AgPt3B (P6/mmm)

This crystal was built from NaPt3B (P6/mmm) by replacing Na by Ag.

Method
GPAW relaxed the cell in PBEsol, with GPAW's PBE PAW data sets, plane waves to 500 eV, Gaussian smearing of 0.1 eV. A copy was also relaxed with the machine-learned potential PET-OMat-S, r2SCAN (VASP) and PW91 (VASP).

Computing times, on virtual CPUs of a shared server
Method | k-points | One run
PBEsol (GPAW) | 7×7×6 | 2.2 min on 2 CPUs
PW91 (VASP) | 7×7×6 | not given
r2SCAN (VASP) | 7×7×6 | not given
PET-OMat-S | n/a | under 1 s on 1 CPU
One run is the wall time to compute the 10-atom cell from scratch, at fixed geometry with those k-points, plus any analysis of its bands, orbitals and charges, which differs between methods.

The density of states is a broadened average over interpolated bands, and can be 20% or more from the value at the Fermi level itself.

Structure
The crystal is hexagonal (P6/mmm). Its primitive cell in fractional coordinates:
a, b, c = 5.489, 5.489, 5.498 Å; α, β, γ = 90°, 90°, 120°
B 0.6667 0.3333 0.5
B 0.3333 0.6667 0.5
Ag 0 0 0.5
Ag 0 0 0
Pt 0.5 0.5 0.7592
Pt 0 0.5 0.7592
Pt 0.5 0 0.7592
Pt 0 0.5 0.2408
Pt 0.5 0.5 0.2408
Pt 0.5 0 0.2408

Stability
At 0 K, PET-OMat-S finds almost no stiffness against one strain.

Properties
Formation energy (eV/atom): PBEsol gives −0.187, PET-OMat-S gives −0.223, PW91 gives −0.210
Volume per atom (Å³): PBEsol gives 14.35, PET-OMat-S gives 14.91, r2SCAN gives 14.66, PW91 gives 15.02
Density of states at E_F (states/eV per atom): PBEsol gives 0.33, r2SCAN gives 0.32, PW91 gives 0.35

It has no band gap in PBEsol, and the states at the Fermi level are mainly Pt d.